Ba3Sb2P (P-62m)

The starting structure is a calculated one from the Open Quantum Materials Database.

Our DFT code relaxed the cell in r2SCAN, with our DFT code's soft PAW datasets, plane waves to 500 eV, Gaussian smearing of 0.02 eV. A copy was also relaxed with PBEsol (our DFT code) and the machine-learned potential MACE-MPA-0.

Computing times, on virtual CPUs of a shared AMD EPYC server
Method | k-points | One run
r2SCAN (our DFT code) | 3×3×4 | 76 s on 1 CPU
r2SCAN (VASP) | 3×3×4 | not given
PBEsol (our DFT code) | 3×3×4 | 39 s on 1 CPU
mBEEF (VASP) | 3×3×4 | not given
SCAN (VASP) | 3×3×4 | not given
HSE06 (our DFT code) | 2×2×2 | 80 s on 1 CPU
LC-ωPBE (our DFT code) | 2×2×2 | 1.9 min on 1 CPU
HSE06 (VASP) | 2×2×2 | not given
MACE-MPA-0 | n/a | under 1 s on 1 CPU
One run is the wall time to compute the 12-atom cell from scratch, at fixed geometry with those k-points, plus any analysis of its bands, orbitals and charges, which differs between methods. Semilocal runs correct the energies, forces and stresses of HSE06 (our DFT code), LC-ωPBE (our DFT code) and HSE06 (VASP) for a coarse k-mesh, and a single run's time leaves them out.

The formation energy's elemental references include orthorhombic P.

data_Ba3Sb2P
_symmetry_space_group_name_H-M 'P-62m'
_symmetry_Int_Tables_number 189
_cell_length_a 9.018
_cell_length_b 9.018
_cell_length_c 6.816
_cell_angle_alpha 90
_cell_angle_beta 90
_cell_angle_gamma 120
loop_
_atom_site_label
_atom_site_fract_x
_atom_site_fract_y
_atom_site_fract_z
P1 0 0 0.3315
Sb1 0.3333 0.6667 0.2115
Ba1 0 0.2902 0
Ba2 0 0.6625 0.5

Ba has 2 P at 3.25 to 3.46 and 4 Sb at 3.53 to 3.58 Å.

Property | r2SCAN | PBEsol | MACE-MPA-0
Formation energy (eV/atom) | −1.222 | −1.013 | −0.989
Bulk modulus (GPa) | n/a | 34 | 31
Shear modulus (GPa) | n/a | 16 | 16

At 0 K, PBEsol finds no imaginary vibration at the zone centre.